Tetragonal YAu2Ge2 from first principles

YAu2Ge2 was modelled from YPd2Ge2 (I4/mmm) by replacing Pd by Au.

r2SCAN: meta-GGA DFT (our DFT code), gave the structure
HSE06: hybrid DFT (our DFT code), relaxed for itself
PBEsol: plane-wave DFT (our DFT code), relaxed for itself
PET-OMAD-S: machine-learned potential, relaxed for itself

Computing times, on virtual CPUs of a shared AMD EPYC server
Method | k-points | One run
r2SCAN (our DFT code) | 9×9×9 | 49 s on 1 CPU
r2SCAN (VASP) | 9×9×9 | not given
PBEsol (our DFT code) | 9×9×9 | 76 s on 1 CPU
r2SCAN+rVV10 (VASP) | 9×9×9 | not given
OFR2 (VASP) | 9×9×9 | not given
HSE06 (our DFT code) | 7×7×7 | 36 s on 4 CPUs
PET-OMAD-S | n/a | under 1 s on 1 CPU
One run is the wall time to compute the 5-atom cell from scratch, at fixed geometry with those k-points, plus any analysis of its bands, orbitals and charges, which differs between methods.

HSE06 tends to make a metal's bands too wide and its moments too large, so a GGA is often nearer to measurement. The density of states is a broadened average over interpolated bands, and can be 20% or more from the value at the Fermi level itself.

The crystal is tetragonal (I4/mmm). Its primitive cell in JSON:
{"lattice_angstrom": [[-4.3322, 0.0, 0.0], [0.0, 0.0, -4.3322], [2.1661, -5.2656, 2.1661]], "species": ["Ge", "Ge", "Y", "Au", "Au"], "fractional": [[0.6136, 0.6136, 0.2273], [0.3864, 0.3864, 0.7727], [0.0, 0.0, 0.0], [0.75, 0.25, 0.5], [0.25, 0.75, 0.5]]}

Property | r2SCAN | HSE06 | PBEsol | PET-OMAD-S
Formation energy (eV/atom) | −0.494 | −0.513 | −0.521 | −0.512
Volume per atom (Å³) | 19.77 | 19.72 | 19.36 | 19.37
Bulk modulus (GPa) | n/a | 105 | 109 | n/a
Density of states at E_F (states/eV per atom) | 0.24 | 0.18 | 0.25 | n/a
Shear modulus (GPa) | n/a | n/a | 28 | n/a
Debye temperature from elasticity (K) | n/a | n/a | 201 | n/a
Highest phonon at Γ (cm⁻¹) | 285 | 289 | 288 | 280

It has no band gap in r2SCAN. It has none in HSE06 either.

At 0 K, r2SCAN finds no imaginary vibration at the zone centre, though local-orbital optB88-vdW in the program CP2K finds it unstable, with imaginary vibration at the zone centre (down to 37i cm⁻¹).